Ti3ZnAlIn (I4/mmm)

Ti3ZnAlIn was built from Ti3ZnAl2 (P4/mmm) by replacing 50% of the Al by In in an ordered pattern.

r2SCAN: meta-GGA DFT (our DFT code), gave the structure
HSE06: hybrid DFT (our DFT code), relaxed for itself
PBEsol: plane-wave DFT (our DFT code), relaxed for itself

Computing times, on virtual CPUs of a shared AMD EPYC server
Method | k-points | One run
r2SCAN (our DFT code) | 8×8×8 | 1.7 min on 1 CPU
PBEsol (our DFT code) | 8×8×8 | 63 s on 1 CPU
r2SCAN+SOC (our DFT code) | 8×8×8 | 1.7 min on 8 CPUs
OFR2 (VASP) | 8×8×8 | not given
HSE12s (our DFT code) | 8×8×8 | 53 s on 16 CPUs
HSE06 (our DFT code) | 8×8×8 | 76 s on 16 CPUs
PBEsol+DMFT (w2dynamics) | 8×8×8 | not given
One run is the wall time to compute the 12-atom cell from scratch, at fixed geometry with those k-points, plus any analysis of its bands, orbitals and charges, which differs between methods. DMFT's k-points and times are for primitive cells, which can have fewer atoms, and one run covers its bands and all the iterations of its loop.

HSE06 tends to make a metal's bands too wide and its moments too large, so a GGA is often nearer to measurement. The density of states is a broadened average over interpolated bands, and can be 20% or more from the value at the Fermi level itself. The k-mesh alone can make changes of about 3% in the density of states, so its trend here is hardly resolved.

Property | Method and value
Formation energy (eV/atom) | r2SCAN gives −0.295, HSE06 gives −0.257, PBEsol gives −0.273
Volume per atom (Å³) | r2SCAN gives 16.71, HSE06 gives 16.75, PBEsol gives 16.32
Bulk modulus (GPa) | PBEsol gives 117
Density of states within 0.4 eV of E_F (states/eV per atom) | r2SCAN gives 0.84, HSE06 gives 0.63, PBEsol gives 0.92
Shear modulus (GPa) | PBEsol gives 59
Debye temperature from elasticity (K) | PBEsol gives 414

It has no band gap in r2SCAN, and the states at the Fermi level are mainly Ti d. It has none in HSE12s or HSE06 either. The machine-learned potential SevenNet-l3i5 disagrees on the shear modulus, giving 34 GPa. Dynamical mean-field theory (PBEsol+DMFT in w2dynamics; U = 3.7 eV and J = 0.57 eV on Ti d) describes the paramagnet at 600 K. Such results depend on U and J. The paramagnet is a Fermi liquid. It has a mass enhancement of 1.4 and no large unscreened d moment.

At 0 K, r2SCAN finds no imaginary vibration at the zone centre. Its r2SCAN energy of mixing from Ti3ZnAl2 and Ti3ZnIn2 in the P4/mmm structure is +13 meV/atom.

The crystal is tetragonal (I4/mmm). Its primitive cell in extended XYZ format, in Å:
12
Lattice="-2.865 2.865 0 -2.865 -2.865 0 2.865 0 12.2125" pbc="T T T"
In -1.432 -1.432 2.109
In -1.432 -1.432 10.104
Al -1.432 1.432 2.112
Al -1.432 1.432 10.1
Ti 0 0 0
Ti -2.865 0 0
Ti 0 0 4.231
Ti -2.865 0 4.231
Ti 0 0 7.981
Ti -2.865 0 7.981
Zn -1.432 -1.432 6.106
Zn -1.432 1.432 6.106